Relaxed structures: Hf2SnGeO8

The Sn and Hf atoms of Hf2SnGeO8 were arranged in different patterns on the sites that they share. All patterns used one cell of 24 atoms with 6 of these sites, and the atoms and the lattice relaxed.

Hf2SnGeO8 (Imm2), relaxed in r2SCAN (VASP):
{"group": "Imm2", "cell": {"a": 6.648, "b": 6.674, "c": 6.274}, "sites": [["Ge", "2b", 0, 0.5, 0.0027], ["Hf", "2a", 0, 0, 0.749], ["Hf", "2b", 0, 0.5, 0.4982], ["O", "4c", 0.1874, 0.5, 0.7678], ["O", "4c", 0.1889, 0.5, 0.2303], ["O", "4d", 0, 0.1977, 0.4997], ["O", "4d", 0, 0.2047, 0.001], ["Sn", "2a", 0, 0, 0.2524]]}

Hf2SnGeO8 (Pmmn), relaxed in PBEsol (VASP):
{"group": "Pmmn", "origin": 2, "cell": {"a": 6.643, "b": 6.681, "c": 6.277}, "sites": [["Ge", "2b", 0.25, 0.75, 0.2456], ["Hf", "2a", 0.25, 0.25, 0.4998], ["Hf", "2b", 0.25, 0.75, 0.7451], ["O", "4e", 0.25, 0.0454, 0.2491], ["O", "4e", 0.25, 0.0522, 0.7477], ["O", "4f", 0.0616, 0.75, 0.4768], ["O", "4f", 0.062, 0.75, 0.0129], ["Sn", "2a", 0.25, 0.25, 0.9964]]}

Hf2SnGeO8 (Pmmm), relaxed in PBEsol (VASP):
{"group": "Pmmm", "cell": {"a": 6.269, "b": 6.654, "c": 6.676}, "sites": [["Ge", "1c", 0, 0, 0.5], ["Ge", "1f", 0.5, 0.5, 0], ["Hf", "1d", 0.5, 0, 0.5], ["Hf", "1e", 0, 0.5, 0], ["Hf", "2l", 0.2484, 0.5, 0.5], ["O", "2q", 0, 0, 0.2022], ["O", "2r", 0, 0.5, 0.3039], ["O", "2s", 0.5, 0, 0.1981], ["O", "2t", 0.5, 0.5, 0.2956], ["O", "4y", 0.2667, 0.3125, 0], ["O", "4z", 0.2303, 0.188, 0.5], ["Sn", "2i", 0.2521, 0, 0]]}
